Computed properties of RbLiZnTeS (C2221)

This crystal was derived from KLiZnTe2 (I-4m2) by replacing K by Rb, then replacing 50% of the Te by S in an ordered pattern.

VASP relaxed the cell in HSE06, with PBE PAW potentials (Li_sv, S, Zn, Rb_sv, Te_GW), a 520 eV cutoff, Gaussian smearing of 0.02 eV, 25% exact exchange screened at 0.2 1/Å, and energies, forces and stresses corrected to twice the k-points along each axis by r2SCAN's change. A copy was also relaxed with r2SCAN (VASP) and the machine-learned potential MACE-MPA-0.

Computing times, on virtual CPUs of a shared Intel Xeon server
Method | k-points | One run
HSE06 (VASP) | 3×3×3 | not given
r2SCAN (VASP) | 4×5×5 | not given
rSCAN (GPAW) | 4×5×5 | 13 min on 4 CPUs
LMBJ (VASP) | 4×5×5 | not given
PBE0 (VASP) | 3×3×3 | not given
MACE-MPA-0 | n/a | under 1 s on 1 CPU
One run is the wall time to compute the 10-atom cell from scratch, at fixed geometry with those k-points, plus any analysis of its bands, orbitals and charges, which differs between methods. Semilocal runs correct the energies, forces and stresses of HSE06 (VASP) for a coarse k-mesh, and a single run's time leaves them out.

Spin-orbit coupling is left out of the properties listed below, though the crystal holds Te. The formation energy's elemental references include the S8 molecule. The HSE06 k-mesh is coarse, which can put its gap about 0.05 eV off.

data_RbLiZnTeS
_symmetry_space_group_name_H-M 'C2221'
_symmetry_Int_Tables_number 20
_cell_length_a 6.063
_cell_length_b 14.742
_cell_length_c 5.971
_cell_angle_alpha 90
_cell_angle_beta 90
_cell_angle_gamma 90
loop_
_atom_site_label
_atom_site_fract_x
_atom_site_fract_y
_atom_site_fract_z
Li1 0.732 0 0
Rb1 0 0.7497 0.25
Zn1 0.272 0 0
S1 0 0.4145 0.25
Te1 0 0.1089 0.25

Band gap (eV): HSE06 gives 2.93, r2SCAN gives 2.52
Formation energy (eV/atom): HSE06 gives −1.100, r2SCAN gives −1.161, MACE-MPA-0 gives −0.994
Volume per atom (Å³): HSE06 gives 26.68, r2SCAN gives 26.26, MACE-MPA-0 gives 27.49
Bulk modulus (GPa): MACE-MPA-0 gives 21

In HSE06 the gap is direct in this ordered cell; the valence edge is mainly Te p and S p.

At 0 K, MACE-MPA-0 finds no imaginary vibration in a supercell of 80 atoms. Its HSE06 energy of mixing from RbLiZnTe2 and RbLiZnS2 in the I-4m2 structure is +22 meV/atom.